Mg2Hf2Pt3 (R-3m)

The starting structure is a calculated one from the Alexandria database (agm005557928).

Structure relaxed by r2SCAN in our DFT code. Relaxed separately: PBEsol (our DFT code) and the machine-learned potential MACE-MPA-0.

Computing times, on virtual CPUs of a shared AMD EPYC server
Method | k-points | One run
r2SCAN (our DFT code) | 10×10×10 | 2.1 min on 1 CPU
r2SCAN (VASP) | 10×10×10 | not given
PBEsol (our DFT code) | 10×10×10 | 59 s on 1 CPU
MGGAC (VASP) | 10×10×10 | not given
r2SCAN+D3(BJ)-ATM (our DFT code) | 10×10×10 | 45 s on 1 CPU
HSE06 (our DFT code) | 10×10×10 | 47 s on 16 CPUs
MACE-MPA-0 | n/a | under 1 s on 1 CPU
One run is the wall time to compute the 7-atom cell from scratch, at fixed geometry with those k-points, plus any analysis of its bands, orbitals and charges, which differs between methods.

The density of states is a broadened average over interpolated bands, and can be 20% or more from the value at the Fermi level itself.

Formation energy (eV/atom): r2SCAN gives −0.960, PBEsol gives −0.866, MACE-MPA-0 gives −0.926
Volume per atom (Å³): r2SCAN gives 18.91, PBEsol gives 18.67, MACE-MPA-0 gives 19.21
Bulk modulus (GPa): PBEsol gives 124, MACE-MPA-0 gives 108
Density of states at E_F (states/eV per atom): r2SCAN gives 0.37, PBEsol gives 0.44
Shear modulus (GPa): PBEsol gives 46, MACE-MPA-0 gives 40
Debye temperature from elasticity (K): PBEsol gives 241, MACE-MPA-0 gives 226
Highest phonon at Γ (cm⁻¹): PBEsol gives 287, MACE-MPA-0 gives 290

It has no band gap in r2SCAN. It has none in HSE06 either.

At 0 K, PBEsol finds no imaginary vibration at the zone centre.

The crystal is trigonal (R-3m). Its primitive cell in POSCAR format:
Mg2Hf2Pt3
1.0
-2.3006 3.9847 0
2.3006 3.9847 0
-2.3006 -1.3282 -7.22
Mg Hf Pt
2 2 3
Direct
0.1319 0.7362 0.6043
0.8681 0.2638 0.3957
0.3835 0.233 0.8496
0.6165 0.767 0.1504
0 0 0
0.2574 0.4853 0.2279
0.7426 0.5147 0.7721